CoNiTe2 (R-3m)

CoNiTe2 was modelled from MnNiTe2 (R-3m; itself made from MnS by substitution) by replacing Mn by Co.

Method
Structure relaxed by PBEsol in the program VASP. Relaxed separately: the machine-learned potential PET-OMat-S.

Computing times, on virtual CPUs of a shared server
Method | k-points | One run
PBEsol (VASP) | 12×12×12 | 2.8 min on 1 CPU
PET-OMat-S | n/a | under 1 s on 1 CPU
One run is the wall time to compute the 4-atom cell from scratch, at fixed geometry with those k-points, plus any analysis of its bands, orbitals and charges, which differs between methods.

A machine-learned potential finds that this structure, once disturbed, distorts and gains at least 64 meV per atom. The density of states is a broadened average over interpolated bands, and can be 20% or more from the value at the Fermi level itself. The properties listed below are for a state with no moment on Co or Ni. The Fermi velocity is from interpolated bands, which at times puts it 10 to 20% too low.

Structure
The crystal is trigonal, R-3m (No. 166, hexagonal axes), with a = 3.652 Å, c = 18.166 Å. Its sites are Co 3b (0, 0, 1/2); Ni 3a (0, 0, 0); Te 6c (0, 0, 0.2475).

Stability
At 0 K, PET-OMat-S finds it unstable, with imaginary vibration in a supercell of 32 atoms (down to 44i cm⁻¹).

Properties
Property | PBEsol | PET-OMat-S
Formation energy (eV/atom) | 0.016 | 0.063
Volume per atom (Å³) | 17.49 | 18.48
Bulk modulus (GPa) | n/a | 86
Density of states at E_F (states/eV per atom) | 0.87 | n/a
Mean Fermi velocity (10⁵ m/s) | 4.4 | n/a

It has no band gap in PBEsol, and the states at the Fermi level are mainly Co d and Ni d. Local-orbital vdW-DF in the program SIESTA disagrees on the formation energy, giving 0.260 eV/atom.